Crystal record: Y2PdO4 (I4/mmm)

Y2PdO4 was built from La2AuO4 (I4/mmm) by replacing La by Y, then replacing Au by Pd.

How was it computed?
Structure relaxed by PBEsol in the program VASP. Relaxed separately: the machine-learned potential MACE-MPA-0.

Computing times, on virtual CPUs of a shared server
Method | k-points | One run
PBEsol (VASP) | 9×9×9 | 2.1 min on 1 CPU
MACE-MPA-0 | n/a | under 1 s on 1 CPU
One run is the wall time to compute the 7-atom cell from scratch, at fixed geometry with those k-points, plus any analysis of its bands, orbitals and charges, which differs between methods.

A machine-learned potential finds that this structure, once disturbed, distorts and gains at least 108 meV per atom. The density of states is a broadened average over interpolated bands, and can be 20% or more from the value at the Fermi level itself.

Where are the atoms?
Tetragonal, I4/mmm (No. 139), with a = 3.919 Å, c = 11.551 Å
O 4d (0, 1/2, 1/4), 4c (0, 1/2, 0)
Y 4e (0, 0, 0.1550)
Pd 2b (0, 0, 1/2)

What is known of its stability?
At 0 K, MACE-MPA-0 finds it unstable, with imaginary vibration at the zone centre (down to 119i cm⁻¹).

What does the calculation predict?
Property | PBEsol | MACE-MPA-0
Formation energy (eV/atom) | −2.687 | −2.697
Volume per atom (Å³) | 12.67 | 13.40
Bulk modulus (GPa) | n/a | 153
Density of states at E_F (states/eV per atom) | 0.27 | n/a

It has no band gap in PBEsol, and the states at the Fermi level are mainly Pd d and O p.